Computed properties of ScMnPd4 (F-43m)

ScMnPd4 was built from ScMnNi4 (F-43m) by replacing Ni by Pd.

VASP relaxed the cell in r2SCAN, with PBE PAW potentials (Sc_sv, Mn_pv, Pd), a 500 eV cutoff, Gaussian smearing of 0.1 eV. A copy was also relaxed with PBEsol (VASP) and the machine-learned potential SevenNet-0.

Computing times, on virtual CPUs of a shared Intel Xeon server
Method | k-points | One run
r2SCAN (VASP) | 9×9×9 | not given
PBEsol (VASP) | 9×9×9 | not given
r2SCAN+rVV10 (VASP) | 9×9×9 | not given
rMS-RPBEl (VASP) | 9×9×9 | not given
SevenNet-0 | n/a | under 1 s on 1 CPU
PBEsol+DMFT (w2dynamics) | 14×14×14 | 11 min on 8 CPUs
One run is the wall time to compute the 6-atom cell from scratch, at fixed geometry with those k-points, plus any analysis of its bands, orbitals and charges, which differs between methods. DMFT's k-points and times are for primitive cells, which can have fewer atoms, and one run covers its bands and all the iterations of its loop.

A machine-learned potential finds that this structure, once disturbed, distorts and gains at least 97 meV per atom. The formation energy's elemental references include antiferromagnetic fcc Mn. The density of states is a broadened average over interpolated bands, and can be 20% or more from the value at the Fermi level itself. Bulk ScMnPd4 was computed with parallel spins. At its relaxed geometry under PBEsol, the lower of two antiparallel starts ends within 15 meV per magnetic atom, so the true order is left open.

The crystal is cubic (F-43m). Its primitive cell in POSCAR format:
ScMnPd4
1.0
0 3.6906 3.6906
3.6906 0 3.6906
3.6906 3.6906 0
Sc Mn Pd
1 1 4
Direct
0 0 0
0.75 0.75 0.75
0.3753 0.874 0.3753
0.3753 0.3753 0.874
0.3753 0.3753 0.3753
0.874 0.3753 0.3753

At 0 K, SevenNet-0 finds it unstable, with imaginary vibration at the zone centre (down to 53i cm⁻¹).

Method | Formation energy (eV/atom) | Spin moment per atom (μB) | Volume per atom (Å³) | Density of states at E_F (states/eV per atom)
r2SCAN | −0.492 | 0.83 | 16.76 | 0.48
PBEsol | −0.336 | 0.79 | 16.22 | 0.60
SevenNet-0 | −0.400 | n/a | 17.30 | n/a

It has no band gap in r2SCAN, and the states at the Fermi level are mainly Pd d. Dynamical mean-field theory (PBEsol+DMFT in w2dynamics; U = 6 eV and J = 0.76 eV on Mn d; U = 5.1 eV and J = 0.7 eV on Pd d) describes the paramagnet at 600 K. Such results depend on U and J. The paramagnet is a metal whose carriers scatter strongly off the large moments of Mn, so no mass enhancement is given. It has unscreened d moments of up to 4.1 μB.